Relaxed structures from a DFT study of interstitial C in Sb2Te3 (R-3m)

They can include metastable forms and reference structures, such as a clean host or a free molecule. Learned potentials proposed many of the starting structures, and made any amorphous part.

A periodic cell (CSb20Te30, charge -1, net moment 1 μB), relaxed in HSE06:
51
Lattice="10.7161 -3.7122 0 -4.2864 2.4748 -10.3073 0 14.8487 0" pbc="T T T"
Te -0.021 2.422 -10.254
Te 2.13 6.149 -10.266
Te -2.174 6.153 -10.299
Te -4.281 9.907 -10.305
Te 0.003 9.901 -10.305
Te 2.201 13.613 -10.304
Te 4.352 2.415 -10.249
Te 4.269 9.959 -10.218
Te -2.142 13.674 -10.239
Te 6.446 -1.22 -9.582
Sb 4.289 4.942 -8.377
Sb -2.151 8.59 -8.351
Sb 2.157 8.639 -8.384
Sb 0.022 12.351 -8.364
Sb 2.149 1.225 -8.347
Sb 0.01 4.933 -8.313
Sb 6.457 8.698 -8.282
Sb 4.164 12.28 -8.151
Sb -1.955 16.029 -8.19
Sb 6.397 1.416 -8.113
Te 2.161 3.73 -6.67
Te -0.029 7.369 -6.666
Te 4.254 7.445 -6.677
Te -2.135 11.15 -6.682
Te 6.394 11.161 -6.572
Te 4.276 0.115 -6.534
Te -2.119 3.73 -6.538
Te 6.425 3.958 -6.522
Te 1.997 11.011 -6.548
Te 0.186 14.769 -6.539
Te 6.32 -1.195 -3.754
Te 0.031 2.516 -3.811
Te 8.514 9.859 -3.815
Te 2.18 13.471 -3.779
Te 4.372 2.522 -3.73
Te -0.002 9.742 -3.699
Te 8.587 2.489 -3.604
Te 2.171 6.171 -3.588
Te 6.441 6.218 -3.619
Te 4.286 9.886 -3.622
Sb 8.862 -2.657 -2.1
Sb 1.789 1.007 -2.098
Sb 6.36 1.23 -2.112
Sb -0.046 12.725 -2.075
Sb 4.272 4.873 -1.983
Sb 8.598 4.992 -1.988
Sb 2.078 8.735 -1.977
Sb 4.396 12.406 -1.952
Sb 0.001 4.987 -1.894
Sb 6.354 8.647 -1.893
C -0.037 14.848 -1.374

A periodic cell (CSb20Te30, charge +2), relaxed in HSE06:
51
Lattice="10.7161 -3.7122 0 -4.2864 2.4748 -10.3073 0 14.8487 0" pbc="T T T"
Te -4.259 2.51 -10.279
Te 2.211 13.612 -10.246
Sb 6.422 8.655 -8.48
Sb 4.14 12.517 -8.483
Sb -2.132 16.149 -8.45
Sb 2.189 1.312 -8.412
Sb 0.004 4.941 -8.395
Sb 2.14 8.643 -8.416
Sb 6.448 1.192 -8.328
Sb 4.288 5.026 -8.286
Sb 0.011 12.283 -8.278
Sb -2.19 8.603 -8.223
Te 4.262 0.032 -6.694
Te -2.129 3.705 -6.703
Te 2.128 3.719 -6.695
Te -0.019 7.436 -6.686
Te 4.253 7.488 -6.688
Te 2.122 11.141 -6.705
Te 6.41 3.748 -6.623
Te 6.753 10.942 -6.563
Te -2.172 11.375 -6.606
Te -0.227 14.695 -6.584
C -2.136 13.641 -5.854
Te 6.487 -1.209 -3.668
Te 4.309 2.428 -3.726
Te -0.019 2.468 -3.661
Te 8.593 2.465 -3.695
Te 6.41 6.112 -3.73
Te 2.155 6.163 -3.731
Te 4.259 9.83 -3.743
Te 0.024 9.889 -3.691
Te 8.593 9.921 -3.684
Te 2.222 13.578 -3.689
Sb 0.022 5.009 -2.05
Sb 6.279 8.504 -2.067
Sb 4.272 12.392 -2.131
Sb 2.128 1.325 -2.002
Sb 6.406 1.298 -2.037
Sb 4.263 4.946 -1.994
Sb 8.582 4.945 -1.971
Sb 2.122 8.62 -2.041
Sb 0.146 12.245 -1.957
Sb 8.538 -2.323 -1.916
Te -0.014 7.386 -0.072
Te 4.299 7.395 -0.146
Te 8.567 7.431 -0.057
Te 2.148 11.129 -0.105
Te 4.324 -0.02 -0.015
Te 8.568 0.018 -0.011
Te 2.149 3.745 -0.019
Te 6.437 3.718 -0.029

A periodic cell (CSb20Te30), relaxed in HSE06:
51
Lattice="10.7161 -3.7122 0 -4.2864 2.4748 -10.3073 0 14.8487 0" pbc="T T T"
Te 2.151 6.176 -10.287
Te 6.436 6.228 -10.252
Te 4.262 2.468 -10.238
Te -2.17 6.251 -10.2
Sb 0.042 12.326 -8.697
Sb 2.266 1.354 -8.518
Sb 4.19 12.406 -8.473
Sb -2.213 16.176 -8.438
Sb 6.431 1.242 -8.331
Sb 0.041 4.922 -8.342
Sb 2.173 8.644 -8.256
Sb 4.314 5.148 -8.229
Sb -2.161 8.617 -8.151
Sb 7.019 8.924 -8.11
C -1.636 12.626 -7.338
Te 4.254 0.005 -6.738
Te -2.149 3.675 -6.69
Te 2.131 3.669 -6.694
Te 2.003 11.194 -6.741
Te 6.346 11.323 -6.688
Te 6.396 3.752 -6.565
Te -0.021 7.388 -6.612
Te 4.163 7.505 -6.552
Te -0.602 14.406 -6.627
Te -2.304 11.05 -6.019
Te 6.467 -1.158 -3.721
Te 4.331 2.474 -3.673
Te 0.006 9.838 -3.684
Te 4.26 9.889 -3.733
Te 8.52 9.881 -3.659
Te 2.103 13.69 -3.69
Te 8.617 2.471 -3.595
Te 0.089 2.614 -3.632
Te 2.152 6.149 -3.646
Te 6.39 6.075 -3.611
Sb -0.037 12.38 -2.058
Sb 4.288 12.418 -2.122
Sb 8.583 -2.435 -2.029
Sb 2.094 1.315 -2.028
Sb 6.411 1.278 -1.986
Sb 2.185 8.724 -2.023
Sb 4.248 4.917 -1.943
Sb 8.599 4.943 -1.909
Sb 0.074 5.125 -1.871
Sb 6.457 8.583 -1.925
Te 2.167 11.238 -0.223
Te 6.537 11.257 -0.22
Te 10.666 -3.653 -0.051
Te 4.242 7.367 -0.064
Te 4.282 0.003 -0.019
Te 8.553 7.439 -0.027

A periodic cell (CSb20Te30, charge +1, net moment 1 μB), relaxed in HSE06:
51
Lattice="10.7161 -3.7122 0 -4.2864 2.4748 -10.3073 0 14.8487 0" pbc="T T T"
Sb 6.411 8.67 -8.461
Sb 2.183 1.211 -8.413
Sb 6.444 1.165 -8.362
Sb 0.023 4.928 -8.376
Sb 2.175 8.666 -8.438
Sb 0.041 12.345 -8.407
Sb -2.161 16.131 -8.421
Sb 4.281 5.023 -8.319
Sb -2.186 8.536 -8.278
Sb 4.3 12.337 -8.271
Te 4.244 0.02 -6.704
Te -2.162 3.71 -6.698
Te 2.134 3.701 -6.72
Te 6.396 3.725 -6.664
Te -0.032 7.432 -6.7
Te 4.245 7.486 -6.687
Te 2.14 11.168 -6.717
Te -2.151 11.411 -6.652
Te 6.655 10.988 -6.588
Te -0.257 14.714 -6.607
C -2.129 13.619 -5.865
Te 6.448 -1.216 -3.657
Te -0.024 2.514 -3.658
Te 4.286 2.457 -3.714
Te 8.586 2.49 -3.691
Te 2.146 6.17 -3.715
Te 6.423 6.15 -3.711
Te 0.036 9.903 -3.702
Te 4.269 9.858 -3.72
Te 8.641 9.874 -3.714
Te 2.224 13.595 -3.647
Sb 2.128 1.238 -1.979
Sb 6.403 1.291 -2.047
Sb -0.009 4.984 -2.026
Sb 4.266 4.954 -2.029
Sb 8.594 4.966 -1.964
Sb 6.288 8.545 -2.024
Sb 2.129 8.636 -2.049
Sb 0.191 12.311 -2.007
Sb 8.541 -2.335 -1.936
Sb 4.37 12.337 -1.942
Te -0.016 7.422 -0.051
Te 4.292 7.422 -0.121
Te 2.149 11.143 -0.078
Te -0.005 0.027 -0.011
Te 4.283 0.012 -0.033
Te 8.541 -0.001 -0.039
Te 6.429 3.721 -0.027
Te 2.136 3.759 -0.009
Te 8.544 7.451 -0.04
Te 6.476 11.16 -0.01

A periodic cell (CSb20Te30, charge +3, net moment 1 μB), relaxed in HSE06:
51
Lattice="10.7161 -3.7122 0 -4.2864 2.4748 -10.3073 0 14.8487 0" pbc="T T T"
Te 6.366 6.135 -10.277
Te -2.106 6.172 -10.262
Te 2.138 6.155 -10.3
Te 0.011 9.903 -10.285
Te 2.29 13.814 -10.16
Te 4.154 2.189 -10.095
C 3.115 0.612 -8.924
Sb 2.127 8.65 -8.389
Sb 6.46 8.587 -8.394
Sb 4.33 12.144 -8.43
Sb -2.302 16.075 -8.364
Sb 6.569 1.28 -8.294
Sb -2.142 8.699 -8.348
Sb 0.032 12.32 -8.314
Sb -0.052 5.127 -8.194
Sb 1.468 1.758 -8.082
Sb 4.277 4.993 -8.071
Te 4.158 0.015 -7.086
Te 2.161 11.096 -6.687
Te 6.384 11.093 -6.662
Te -2.124 11.16 -6.667
Te -2.161 3.744 -6.564
Te 6.46 3.754 -6.58
Te -0.045 7.543 -6.616
Te 4.305 7.488 -6.62
Te -0.135 14.785 -6.595
Te 2.099 4.136 -6.208
Te 6.412 -1.221 -3.716
Te 8.593 2.432 -3.689
Te 0.005 2.481 -3.725
Te 2.173 6.19 -3.666
Te 6.454 6.166 -3.672
Te 4.26 9.854 -3.672
Te 8.609 9.886 -3.706
Te 2.157 13.589 -3.683
Te 4.339 2.48 -3.609
Te 0.008 9.872 -3.632
Sb 8.555 -2.476 -2.103
Sb 0.048 4.993 -2.083
Sb 6.458 8.603 -2.094
Sb 4.245 12.391 -2.052
Sb 2.078 1.238 -2.007
Sb 6.362 1.231 -1.971
Sb 8.598 4.866 -1.977
Sb 2.111 8.708 -1.96
Sb 0.019 12.366 -1.953
Sb 4.375 4.928 -1.87
Te 4.179 0.012 -0.069
Te 0.01 0.002 -0.02
Te 8.565 7.364 -0.029
Te 2.143 11.163 -0.001

A periodic cell (CSb20Te30, charge +4), relaxed in DD-RSH-CAM:
51
Lattice="10.7161 -3.7122 0 -4.2864 2.4748 -10.3073 0 14.8487 0" pbc="T T T"
Te 2.135 6.144 -10.299
Te 6.345 6.087 -10.265
Te -2.107 6.152 -10.268
Te 0.007 9.896 -10.288
Te 4.172 2.197 -10.105
Te 2.258 13.832 -10.133
C 3.098 0.631 -8.922
Sb 6.44 8.571 -8.369
Sb 2.118 8.675 -8.386
Sb 4.32 12.157 -8.449
Sb 6.542 1.288 -8.299
Sb -2.137 8.71 -8.342
Sb 0.043 12.31 -8.313
Sb -2.295 16.128 -8.346
Sb -0.073 5.156 -8.183
Sb 4.302 5.025 -8.063
Sb 1.503 1.827 -8.03
Te 4.135 0.006 -7.08
Te 2.167 11.09 -6.662
Te 6.388 11.059 -6.674
Te 6.468 3.729 -6.556
Te 4.298 7.507 -6.56
Te -0.047 7.567 -6.571
Te -2.134 11.157 -6.636
Te -0.104 14.824 -6.601
Te -2.171 3.716 -6.545
Te 2.046 4.226 -6.086
Te 2.199 6.091 -3.771
Te 6.435 -1.214 -3.713
Te 8.587 2.395 -3.717
Te 0.003 2.477 -3.701
Te 6.468 6.118 -3.722
Te 0.008 9.882 -3.667
Te 4.266 9.879 -3.713
Te 8.598 9.88 -3.747
Te 2.157 13.582 -3.713
Te 4.339 2.472 -3.626
Sb 8.541 -2.485 -2.085
Sb 0.036 4.974 -2.055
Sb 6.458 8.565 -2.129
Sb 4.258 12.406 -2.053
Sb 2.081 1.237 -2.027
Sb 6.384 1.238 -1.973
Sb 8.599 4.86 -1.992
Sb 2.131 8.798 -1.989
Sb -0.001 12.39 -1.985
Sb 4.396 4.896 -1.89
Te 2.146 11.119 -0.06
Te 4.212 -0.016 -0.005
Te 8.568 7.361 -0.04
Te 0.006 14.825 -0.024

A periodic cell (CSb20Te30, charge -2), relaxed in DD-RSH-CAM:
51
Lattice="10.7161 -3.7122 0 -4.2864 2.4748 -10.3073 0 14.8487 0" pbc="T T T"
Te 4.362 2.406 -10.279
Te 2.125 6.138 -10.288
Te 0.002 9.909 -10.302
Te -0.001 2.426 -10.24
Te 4.283 9.998 -10.216
Te -2.14 13.677 -10.237
Te 6.491 -1.216 -9.574
Sb 4.299 4.937 -8.365
Sb -2.15 8.585 -8.37
Sb 2.148 8.644 -8.391
Sb 0.039 12.336 -8.353
Sb 2.172 1.215 -8.333
Sb 0.008 4.924 -8.297
Sb 6.453 8.701 -8.308
Sb -1.926 16.005 -8.188
Sb 6.398 1.408 -8.083
Sb 4.196 12.318 -8.125
Te 2.16 3.718 -6.653
Te -0.036 7.39 -6.666
Te 4.256 7.431 -6.682
Te -2.136 11.137 -6.703
Te 6.415 11.153 -6.558
Te -2.13 3.741 -6.515
Te 6.419 3.963 -6.489
Te 2.006 10.993 -6.54
Te 0.191 14.788 -6.496
Te 4.27 0.136 -6.45
Te 8.514 9.859 -3.852
Te 6.335 -1.222 -3.803
Te 0.019 2.516 -3.829
Te 2.19 13.454 -3.819
Te 4.355 2.515 -3.745
Te -0.021 9.78 -3.713
Te 8.586 2.501 -3.607
Te 2.168 6.188 -3.608
Te 6.441 6.201 -3.629
Te 4.289 9.908 -3.636
Sb 8.802 -2.648 -2.082
Sb 1.772 1.001 -2.093
Sb 6.362 1.218 -2.098
Sb -0.063 12.717 -2.069
Sb 4.261 4.865 -1.967
Sb 2.069 8.739 -1.995
Sb 4.382 12.423 -1.957
Sb -0.001 4.965 -1.913
Sb 8.579 4.997 -1.95
Sb 6.364 8.648 -1.92
C -0.076 14.857 -1.376
Te 2.101 3.651 -0.007
Te 0.005 7.435 -0.004
Te 6.508 11.136 -0.01

A periodic cell (CSb20Te30, charge -1, net moment 1 μB), relaxed in DD-RSH-CAM:
51
Lattice="10.7161 -3.7122 0 -4.2864 2.4748 -10.3073 0 14.8487 0" pbc="T T T"
Te -0.011 2.432 -10.254
Te 4.345 2.405 -10.263
Te -2.182 6.137 -10.297
Te 2.135 6.148 -10.282
Te 4.272 9.97 -10.222
Te -2.133 13.69 -10.246
Te 6.452 -1.209 -9.583
Sb 4.292 4.939 -8.367
Sb 2.145 8.633 -8.377
Sb 0.019 12.35 -8.357
Sb 2.16 1.225 -8.331
Sb 0.009 4.933 -8.306
Sb -2.148 8.598 -8.347
Sb 6.455 8.701 -8.29
Sb -1.969 16.03 -8.171
Sb 6.398 1.413 -8.088
Sb 4.176 12.308 -8.142
Te 4.259 7.444 -6.664
Te -2.141 11.144 -6.663
Te 2.159 3.728 -6.646
Te -0.028 7.38 -6.637
Te 4.277 0.123 -6.476
Te -2.117 3.748 -6.507
Te 6.413 3.954 -6.481
Te 2.009 11.015 -6.536
Te 6.397 11.166 -6.541
Te 0.178 14.775 -6.507
Te 6.342 -1.212 -3.791
Te 0.035 2.508 -3.834
Te 4.356 2.493 -3.753
Te 8.51 9.848 -3.836
Te 2.184 13.458 -3.81
Te 6.432 6.204 -3.65
Te -0.001 9.755 -3.722
Te 8.591 2.498 -3.629
Te 2.167 6.184 -3.613
Te 4.293 9.892 -3.643
Sb 8.835 -2.646 -2.104
Sb 1.803 1.009 -2.098
Sb 6.37 1.221 -2.106
Sb -0.045 12.698 -2.078
Sb 4.263 4.873 -1.985
Sb 8.59 5 -1.979
Sb 2.086 8.739 -1.978
Sb 4.387 12.406 -1.967
Sb -0.003 4.973 -1.919
Sb 6.37 8.653 -1.917
C -0.046 14.848 -1.385
Te 0.006 7.435 0
Te 4.281 7.416 0
Te 6.49 11.134 -0.001

A periodic cell (CSb20Te30, charge +2), relaxed in DD-RSH-CAM:
51
Lattice="10.7161 -3.7122 0 -4.2864 2.4748 -10.3073 0 14.8487 0" pbc="T T T"
Te -4.268 2.502 -10.303
Te 2.223 13.616 -10.246
Sb 6.399 8.647 -8.487
Sb 2.184 1.288 -8.403
Sb 0.021 4.952 -8.368
Sb 2.139 8.642 -8.389
Sb 0.018 12.302 -8.355
Sb 4.193 12.45 -8.421
Sb -2.15 16.156 -8.424
Sb 6.444 1.2 -8.304
Sb 4.275 5.016 -8.283
Sb -2.192 8.571 -8.311
Te 4.253 0.016 -6.666
Te -2.134 3.723 -6.663
Te 2.129 3.72 -6.654
Te -0.031 7.447 -6.66
Te 4.251 7.495 -6.654
Te 2.128 11.151 -6.696
Te -2.187 11.36 -6.657
Te 6.4 3.73 -6.611
Te 6.663 10.974 -6.607
Te -0.235 14.721 -6.593
C -2.167 13.635 -5.9
Te 4.275 9.843 -3.753
Te 6.482 -1.204 -3.665
Te 4.315 2.435 -3.733
Te -0.014 2.476 -3.678
Te 8.611 2.455 -3.725
Te 6.424 6.136 -3.747
Te 2.164 6.167 -3.745
Te 0.029 9.896 -3.709
Te 8.614 9.907 -3.682
Te 2.23 13.586 -3.696
Sb 6.31 8.551 -2.062
Sb 4.285 12.376 -2.076
Sb 2.132 1.26 -2.033
Sb 6.429 1.291 -2.014
Sb 4.271 4.936 -2.022
Sb 0.03 4.991 -2.049
Sb 8.582 4.951 -2.01
Sb 2.129 8.634 -2.039
Sb 8.549 -2.349 -1.926
Sb 0.122 12.28 -1.947
Te -0.016 7.392 -0.062
Te 4.288 7.413 -0.105
Te 8.551 7.432 -0.066
Te 2.155 11.139 -0.086
Te 4.321 -0.006 -0.004
Te 8.566 0.017 -0.006
Te 2.151 3.74 0
Te 6.44 3.718 -0.02

A periodic cell (CSb20Te30), relaxed in DD-RSH-CAM:
51
Lattice="10.7161 -3.7122 0 -4.2864 2.4748 -10.3073 0 14.8487 0" pbc="T T T"
Te 2.151 6.177 -10.28
Te 4.269 2.479 -10.24
Te -2.174 6.237 -10.207
Te 6.447 6.231 -10.246
Sb 0.047 12.313 -8.692
Sb 2.235 1.337 -8.505
Sb 4.193 12.397 -8.468
Sb -2.214 16.172 -8.44
Sb 6.423 1.253 -8.317
Sb 0.031 4.928 -8.328
Sb 4.313 5.137 -8.218
Sb 2.183 8.652 -8.247
Sb -2.159 8.633 -8.149
Sb 6.991 8.919 -8.102
C -1.644 12.645 -7.337
Te 4.232 -0.003 -6.719
Te -2.16 3.668 -6.674
Te 2.126 3.66 -6.668
Te 2.005 11.201 -6.706
Te 6.346 11.343 -6.658
Te -0.013 7.398 -6.588
Te -0.579 14.421 -6.623
Te 6.391 3.759 -6.536
Te 4.187 7.515 -6.523
Te -2.301 11.073 -5.994
Te 4.277 9.871 -3.756
Te 6.477 -1.151 -3.744
Te 4.336 2.474 -3.701
Te 2.161 6.138 -3.675
Te 0.007 9.829 -3.714
Te 8.527 9.895 -3.675
Te 2.106 13.683 -3.714
Te 8.623 2.47 -3.613
Te 0.078 2.627 -3.642
Te 6.394 6.065 -3.64
Sb -0.033 12.379 -2.063
Sb 4.288 12.415 -2.137
Sb 8.589 -2.418 -2.031
Sb 2.103 1.308 -2.035
Sb 6.418 1.278 -1.984
Sb 2.181 8.704 -2.035
Sb 4.243 4.908 -1.949
Sb 8.596 4.948 -1.917
Sb 0.066 5.114 -1.87
Sb 6.443 8.583 -1.947
Te 2.174 11.233 -0.227
Te 6.523 11.26 -0.214
Te 10.669 -3.652 -0.051
Te 4.248 7.349 -0.072
Te 4.274 0.005 -0.029
Te 8.551 7.439 -0.032

A periodic cell (CSb20Te30, charge +1, net moment 1 μB), relaxed in DD-RSH-CAM:
51
Lattice="10.7161 -3.7122 0 -4.2864 2.4748 -10.3073 0 14.8487 0" pbc="T T T"
Sb 6.401 8.659 -8.464
Sb 2.169 1.213 -8.4
Sb 0.02 4.939 -8.372
Sb 2.164 8.664 -8.415
Sb 0.041 12.329 -8.416
Sb -2.16 16.131 -8.418
Sb 6.44 1.183 -8.344
Sb 4.276 5.019 -8.309
Sb -2.188 8.575 -8.271
Sb 4.304 12.346 -8.282
Te 4.241 0.018 -6.677
Te -2.153 3.717 -6.676
Te 2.125 3.693 -6.69
Te -0.032 7.442 -6.668
Te 4.243 7.493 -6.655
Te 2.149 11.164 -6.695
Te -2.157 11.405 -6.654
Te 6.395 3.724 -6.63
Te 6.64 10.987 -6.591
Te -0.241 14.714 -6.603
C -2.132 13.631 -5.85
Te 4.275 9.858 -3.756
Te 6.46 -1.222 -3.672
Te 4.287 2.447 -3.742
Te -0.031 2.508 -3.673
Te 8.595 2.485 -3.722
Te 6.425 6.148 -3.739
Te 2.149 6.16 -3.749
Te 0.032 9.903 -3.724
Te 8.64 9.892 -3.673
Te 2.228 13.593 -3.672
Sb 6.414 1.291 -2.051
Sb 2.132 8.631 -2.063
Sb 2.13 1.245 -1.992
Sb 4.263 4.946 -2.041
Sb -0.003 4.978 -2.027
Sb 8.586 4.966 -1.99
Sb 6.298 8.56 -2.031
Sb 0.182 12.318 -1.997
Sb 4.36 12.338 -1.965
Sb 8.542 -2.345 -1.923
Te -0.015 7.416 -0.056
Te 4.277 7.408 -0.116
Te 2.165 11.127 -0.074
Te -0.004 0.025 -0.012
Te 4.289 0.008 -0.035
Te 8.548 0.02 -0.027
Te 2.136 3.748 -0.016
Te 6.43 3.72 -0.026
Te 8.545 7.455 -0.05
Te 6.474 11.152 -0.007

A periodic cell (CSb20Te30, charge +3, net moment 1 μB), relaxed in DD-RSH-CAM:
51
Lattice="10.7161 -3.7122 0 -4.2864 2.4748 -10.3073 0 14.8487 0" pbc="T T T"
Te 2.138 6.144 -10.297
Te 6.365 6.121 -10.273
Te -2.109 6.177 -10.266
Te 0.007 9.905 -10.286
Te 2.288 13.798 -10.183
Te 4.173 2.206 -10.119
C 3.128 0.608 -8.939
Sb 6.453 8.581 -8.382
Sb 2.13 8.652 -8.379
Sb 4.328 12.154 -8.435
Sb 6.563 1.274 -8.292
Sb -2.148 8.705 -8.332
Sb 0.032 12.326 -8.312
Sb -2.298 16.084 -8.349
Sb -0.056 5.125 -8.183
Sb 1.493 1.771 -8.067
Sb 4.269 4.993 -8.067
Te 4.159 0.007 -7.077
Te 2.169 11.101 -6.661
Te -0.037 7.548 -6.585
Te 4.298 7.492 -6.582
Te 6.374 11.085 -6.639
Te -2.131 11.176 -6.63
Te -0.144 14.801 -6.561
Te -2.162 3.744 -6.52
Te 6.459 3.744 -6.547
Te 2.072 4.134 -6.17
Te 6.417 -1.22 -3.747
Te 8.588 2.406 -3.714
Te 0.004 2.489 -3.748
Te 6.462 6.148 -3.712
Te 2.198 6.187 -3.687
Te 0.009 9.879 -3.655
Te 4.262 9.861 -3.699
Te 8.61 9.884 -3.746
Te 2.154 13.586 -3.708
Te 4.335 2.489 -3.623
Sb 8.556 -2.479 -2.104
Sb 0.04 4.981 -2.065
Sb 6.457 8.61 -2.091
Sb 4.256 12.393 -2.06
Sb 2.086 1.238 -2.015
Sb 6.367 1.221 -1.973
Sb 8.59 4.865 -1.992
Sb 2.114 8.705 -1.964
Sb 0.012 12.378 -1.972
Sb 4.373 4.936 -1.895
Te 4.173 0.014 -0.057
Te 0.003 0.005 -0.027
Te 8.57 7.354 -0.037
Te 2.141 11.162 -0.002
